Relaxed structures: ZnS

Hydrostatic pressure was applied to ZnS. The atoms and the lattice relaxed at each pressure.

ZnS (P63mc), relaxed in PBE+rVV10L+U (VASP):
{"group": "P6_3mc", "cell": {"a": 3.774, "c": 6.188}, "sites": [["S", "2b", "1/3", "2/3", 0.3748], ["Zn", "2b", "1/3", "2/3", 0.0002]]}

ZnS (P63mc), at 4 GPa, relaxed in PBEsol (Quantum ESPRESSO):
{"group": "P6_3mc", "cell": {"a": 3.72, "c": 6.117}, "sites": [["S", "2b", "1/3", "2/3", 0.3743], ["Zn", "2b", "1/3", "2/3", 0.0008]]}

ZnS (P63mc), at 4 GPa, relaxed in PBE+rVV10L+U (VASP):
{"group": "P6_3mc", "cell": {"a": 3.711, "c": 6.093}, "sites": [["S", "2b", "1/3", "2/3", 0.3745], ["Zn", "2b", "1/3", "2/3", 0.0005]]}

ZnS (P63mc), at 8 GPa, relaxed in PBEsol (Quantum ESPRESSO):
{"group": "P6_3mc", "cell": {"a": 3.672, "c": 6.05}, "sites": [["S", "2b", "1/3", "2/3", 0.3739], ["Zn", "2b", "1/3", "2/3", 0.0011]]}

ZnS (P63mc), at 8 GPa, relaxed in PBE+rVV10L+U (VASP):
{"group": "P6_3mc", "cell": {"a": 3.658, "c": 6.017}, "sites": [["S", "2b", "1/3", "2/3", 0.3743], ["Zn", "2b", "1/3", "2/3", 0.0007]]}

ZnS (P63mc), at 16 GPa, relaxed in PBEsol (Quantum ESPRESSO):
{"group": "P6_3mc", "cell": {"a": 3.589, "c": 5.943}, "sites": [["S", "2b", "1/3", "2/3", 0.3731], ["Zn", "2b", "1/3", "2/3", 0.0019]]}

ZnS (P63mc), at 16 GPa, relaxed in PBE+rVV10L+U (VASP):
{"group": "P6_3mc", "cell": {"a": 3.573, "c": 5.899}, "sites": [["S", "2b", "1/3", "2/3", 0.3737], ["Zn", "2b", "1/3", "2/3", 0.0013]]}
